Relaxed structures: LiCl

Biaxial strain was applied to LiCl in the (110) plane. Positive strain is tensile. The atoms and the rest of the lattice relaxed, so that the only stress is the imposed one.

LiCl (Fm-3m), -2% biaxial strain in the (110) plane, relaxed in PBEsol (VASP):
{"group": "Immm", "cell": {"a": 3.507, "b": 3.622, "c": 4.96}, "sites": [["Cl", "2c", 0, 0, 0.5], ["Li", "2a", 0, 0, 0]]}

LiCl (Fm-3m), -2% biaxial strain in the (110) plane, relaxed in LDA (Quantum ESPRESSO):
{"group": "Immm", "cell": {"a": 3.44, "b": 3.554, "c": 4.865}, "sites": [["Cl", "2c", 0, 0, 0.5], ["Li", "2a", 0, 0, 0]]}

LiCl (Fm-3m), -2% biaxial strain in the (110) plane, relaxed in r2SCAN (VASP):
{"group": "Immm", "cell": {"a": 3.541, "b": 3.654, "c": 5.007}, "sites": [["Cl", "2c", 0, 0, 0.5], ["Li", "2a", 0, 0, 0]]}

LiCl (Fm-3m), -1% biaxial strain in the (110) plane, relaxed in PBEsol (VASP):
{"group": "Immm", "cell": {"a": 3.543, "b": 3.599, "c": 5.01}, "sites": [["Cl", "2c", 0, 0, 0.5], ["Li", "2a", 0, 0, 0]]}

LiCl (Fm-3m), -1% biaxial strain in the (110) plane, relaxed in LDA (Quantum ESPRESSO):
{"group": "Immm", "cell": {"a": 3.475, "b": 3.531, "c": 4.915}, "sites": [["Cl", "2c", 0, 0, 0.5], ["Li", "2a", 0, 0, 0]]}

LiCl (Fm-3m), -1% biaxial strain in the (110) plane, relaxed in r2SCAN (VASP):
{"group": "Immm", "cell": {"a": 3.577, "b": 3.632, "c": 5.058}, "sites": [["Cl", "2c", 0, 0, 0.5], ["Li", "2a", 0, 0, 0]]}

LiCl (Fm-3m), +1% biaxial strain in the (110) plane, relaxed in PBEsol (VASP):
{"group": "Immm", "cell": {"a": 3.559, "b": 3.614, "c": 5.111}, "sites": [["Cl", "2c", 0, 0, 0.5], ["Li", "2a", 0, 0, 0]]}

LiCl (Fm-3m), +1% biaxial strain in the (110) plane, relaxed in LDA (Quantum ESPRESSO):
{"group": "Immm", "cell": {"a": 3.491, "b": 3.546, "c": 5.014}, "sites": [["Cl", "2c", 0, 0, 0.5], ["Li", "2a", 0, 0, 0]]}

LiCl (Fm-3m), +1% biaxial strain in the (110) plane, relaxed in r2SCAN (VASP):
{"group": "Immm", "cell": {"a": 3.595, "b": 3.649, "c": 5.161}, "sites": [["Cl", "2c", 0, 0, 0.5], ["Li", "2a", 0, 0, 0]]}

LiCl (Fm-3m), +2% biaxial strain in the (110) plane, relaxed in PBEsol (VASP):
{"group": "Immm", "cell": {"a": 3.542, "b": 3.65, "c": 5.162}, "sites": [["Cl", "2c", 0, 0, 0.5], ["Li", "2a", 0, 0, 0]]}

LiCl (Fm-3m), +2% biaxial strain in the (110) plane, relaxed in LDA (Quantum ESPRESSO):
{"group": "Immm", "cell": {"a": 3.473, "b": 3.581, "c": 5.064}, "sites": [["Cl", "2c", 0, 0, 0.5], ["Li", "2a", 0, 0, 0]]}

LiCl (Fm-3m), +2% biaxial strain in the (110) plane, relaxed in r2SCAN (VASP):
{"group": "Immm", "cell": {"a": 3.578, "b": 3.685, "c": 5.212}, "sites": [["Cl", "2c", 0, 0, 0.5], ["Li", "2a", 0, 0, 0]]}

LiCl (Fm-3m), +2% biaxial strain in the (110) plane, other dimensions held, relaxed in PBEsol (VASP):
{"group": "Immm", "cell": {"a": 3.579, "b": 3.65, "c": 5.162}, "sites": [["Cl", "2c", 0, 0, 0.5], ["Li", "2a", 0, 0, 0]]}

LiCl (Fm-3m), +2% biaxial strain in the (110) plane, other dimensions held, relaxed in LDA (Quantum ESPRESSO):
{"group": "Immm", "cell": {"a": 3.51, "b": 3.581, "c": 5.064}, "sites": [["Cl", "2c", 0, 0, 0.5], ["Li", "2a", 0, 0, 0]]}

LiCl (Fm-3m), +2% biaxial strain in the (110) plane, other dimensions held, relaxed in r2SCAN (VASP):
{"group": "Immm", "cell": {"a": 3.613, "b": 3.685, "c": 5.212}, "sites": [["Cl", "2c", 0, 0, 0.5], ["Li", "2a", 0, 0, 0]]}
